Relaxed structures: Ir2Co4AlGa5

In Ir2Co4AlGa5, every Ir atom was replaced by Rh or Pt. Each began in the structure of Ir2Co4AlGa5, and the atoms and the lattice relaxed within its symmetry.

Ir2Co4AlGa5 (I4/mmm), spin-polarized, relaxed in PBEsol (our DFT code):
{"group": "I4/mmm", "cell": {"a": 4.124, "c": 17.239}, "sites": [["Al", "2a", 0, 0, 0], ["Co", "8g", 0, 0.5, 0.0803], ["Ga", "2b", 0, 0, 0.5], ["Ga", "4e", 0, 0, 0.1579], ["Ga", "4e", 0, 0, 0.3415], ["Ir", "4d", 0, 0.5, 0.25]]}

Ir2Co4AlGa5 (I4/mmm), spin-polarized, relaxed in optPBE-vdW (VASP):
{"group": "I4/mmm", "cell": {"a": 4.193, "c": 17.476}, "sites": [["Al", "2a", 0, 0, 0], ["Co", "8g", 0, 0.5, 0.08], ["Ga", "2b", 0, 0, 0.5], ["Ga", "4e", 0, 0, 0.1577], ["Ga", "4e", 0, 0, 0.3414], ["Ir", "4d", 0, 0.5, 0.25]]}

Ir2Co4AlGa5 (I4/mmm), spin-polarized, relaxed in r2SCAN+rVV10 (our DFT code):
{"group": "I4/mmm", "cell": {"a": 4.112, "c": 17.392}, "sites": [["Al", "2a", 0, 0, 0], ["Co", "8g", 0, 0.5, 0.0804], ["Ga", "2b", 0, 0, 0.5], ["Ga", "4e", 0, 0, 0.1578], ["Ga", "4e", 0, 0, 0.3416], ["Ir", "4d", 0, 0.5, 0.25]]}

Ir2Co4AlGa5 (I4/mmm), spin-polarized, relaxed in HSE12s (our DFT code) (doubtful):
{"group": "I4/mmm", "cell": {"a": 4.266, "c": 17.928}, "sites": [["Al", "2a", 0, 0, 0], ["Co", "8g", 0, 0.5, 0.083], ["Ga", "2b", 0, 0, 0.5], ["Ga", "4e", 0, 0, 0.1644], ["Ga", "4e", 0, 0, 0.3339], ["Ir", "4d", 0, 0.5, 0.25]]}

Rh2Co4AlGa5 (I4/mmm), spin-polarized, relaxed in PBEsol (our DFT code):
{"group": "I4/mmm", "cell": {"a": 4.107, "c": 17.208}, "sites": [["Al", "2a", 0, 0, 0], ["Co", "8g", 0, 0.5, 0.0807], ["Ga", "2b", 0, 0, 0.5], ["Ga", "4e", 0, 0, 0.1592], ["Ga", "4e", 0, 0, 0.3402], ["Rh", "4d", 0, 0.5, 0.25]]}

Rh2Co4AlGa5 (I4/mmm), spin-polarized, relaxed in r2SCAN+rVV10 (our DFT code):
{"group": "I4/mmm", "cell": {"a": 4.1, "c": 17.324}, "sites": [["Al", "2a", 0, 0, 0], ["Co", "8g", 0, 0.5, 0.0808], ["Ga", "2b", 0, 0, 0.5], ["Ga", "4e", 0, 0, 0.1588], ["Ga", "4e", 0, 0, 0.3405], ["Rh", "4d", 0, 0.5, 0.25]]}

Rh2Co4AlGa5 (I4/mmm), spin-polarized, relaxed in HSE06 (our DFT code) (doubtful):
{"group": "I4/mmm", "cell": {"a": 4.139, "c": 17.792}, "sites": [["Al", "2a", 0, 0, 0], ["Co", "8g", 0, 0.5, 0.0833], ["Ga", "2b", 0, 0, 0.5], ["Ga", "4e", 0, 0, 0.1613], ["Ga", "4e", 0, 0, 0.3382], ["Rh", "4d", 0, 0.5, 0.25]]}

Pt2Co4AlGa5 (I4/mmm), relaxed in PBEsol (our DFT code):
{"group": "I4/mmm", "cell": {"a": 3.92, "c": 19.496}, "sites": [["Al", "2a", 0, 0, 0], ["Co", "8g", 0, 0.5, 0.0769], ["Ga", "2b", 0, 0, 0.5], ["Ga", "4e", 0, 0, 0.1532], ["Ga", "4e", 0, 0, 0.3462], ["Pt", "4d", 0, 0.5, 0.25]]}

Pt2Co4AlGa5 (I4/mmm), relaxed in optPBE-vdW (VASP):
{"group": "I4/mmm", "cell": {"a": 3.981, "c": 19.859}, "sites": [["Al", "2a", 0, 0, 0], ["Co", "8g", 0, 0.5, 0.0765], ["Ga", "2b", 0, 0, 0.5], ["Ga", "4e", 0, 0, 0.1528], ["Ga", "4e", 0, 0, 0.3465], ["Pt", "4d", 0, 0.5, 0.25]]}

Pt2Co4AlGa5 (I4/mmm), relaxed in r2SCAN+rVV10 (our DFT code):
{"group": "I4/mmm", "cell": {"a": 3.916, "c": 19.476}, "sites": [["Al", "2a", 0, 0, 0], ["Co", "8g", 0, 0.5, 0.0766], ["Ga", "2b", 0, 0, 0.5], ["Ga", "4e", 0, 0, 0.153], ["Ga", "4e", 0, 0, 0.3464], ["Pt", "4d", 0, 0.5, 0.25]]}

Pt2Co4AlGa5 (I4/mmm), relaxed in HSE12s (our DFT code):
{"group": "I4/mmm", "cell": {"a": 3.938, "c": 19.225}, "sites": [["Al", "2a", 0, 0, 0], ["Co", "8g", 0, 0.5, 0.0762], ["Ga", "2b", 0, 0, 0.5], ["Ga", "4e", 0, 0, 0.152], ["Ga", "4e", 0, 0, 0.3476], ["Pt", "4d", 0, 0.5, 0.25]]}

Pt2Co4AlGa5 (I4/mmm), relaxed in HSE06 (our DFT code):
{"group": "I4/mmm", "cell": {"a": 3.937, "c": 19.375}, "sites": [["Al", "2a", 0, 0, 0], ["Co", "8g", 0, 0.5, 0.0761], ["Ga", "2b", 0, 0, 0.5], ["Ga", "4e", 0, 0, 0.1524], ["Ga", "4e", 0, 0, 0.3472], ["Pt", "4d", 0, 0.5, 0.25]]}
